Crystal record: Nb3SnO6 (P6322)

Nb3SnO6 was derived from Nb3SnS6 (P6322) by replacing S by O.

Structure relaxed by r2SCAN in the program VASP. Relaxed separately: the machine-learned potential MACE-MPA-0 and BEEF-vdW (VASP).

Computing times, on virtual CPUs of a shared Intel Xeon server
Method | k-points | One run
r2SCAN (VASP) | 8×8×3 | 3.6 min on 8 CPUs
BEEF-vdW (VASP) | 8×8×3 | 2.5 min on 8 CPUs
MACE-MPA-0 | n/a | under 1 s on 1 CPU
One run is the wall time to compute the 20-atom cell from scratch, at fixed geometry with those k-points, plus any analysis of its bands, orbitals and charges, which differs between methods.

BEEF-vdW is a GGA with nonlocal correlation for dispersion forces, fitted with surface chemistry in mind. The density of states is a broadened average over interpolated bands, and can be 20% or more from the value at the Fermi level itself. A review of the runs doubts the density of states from r2SCAN (VASP) and BEEF-vdW (VASP), as the average over energy may be far from the value at the Fermi level itself, and can even change the other way.

The crystal is hexagonal (P6322). Its primitive cell in extended XYZ format, in Å:
20
Lattice="5.0928 0 0 -2.5464 4.4105 0 0 0 12.5637" pbc="T T T"
O 4.194 1.455 7.527
O 0.837 4.36 1.245
O 1.736 2.905 7.527
O -1.648 2.956 1.245
O 1.709 0.051 7.527
O 0.811 1.505 1.245
O 3.384 0.051 11.318
O -0.811 1.505 5.037
O 0.898 1.455 11.318
O -0.837 4.36 5.037
O 3.357 2.905 11.318
O 1.648 2.956 5.037
Nb 0 0 0
Nb 0 0 6.282
Nb 0 2.94 6.357
Nb 2.546 1.47 0.075
Nb 0 2.94 12.488
Nb 2.546 1.47 6.206
Sn 0 2.94 3.141
Sn 2.546 1.47 9.423

At 0 K, MACE-MPA-0 finds no imaginary vibration in a supercell of 80 atoms.

Formation energy (eV/atom): r2SCAN gives −2.373, MACE-MPA-0 gives −2.226, BEEF-vdW gives −2.202
Volume per atom (Å³): r2SCAN gives 14.11, MACE-MPA-0 gives 14.60, BEEF-vdW gives 14.52
Bulk modulus (GPa): MACE-MPA-0 gives 146
Density of states within 0.4 eV of E_F (states/eV per atom): r2SCAN gives 0.44, BEEF-vdW gives 0.45

It has no band gap in r2SCAN, and the states at the Fermi level are mainly Nb d.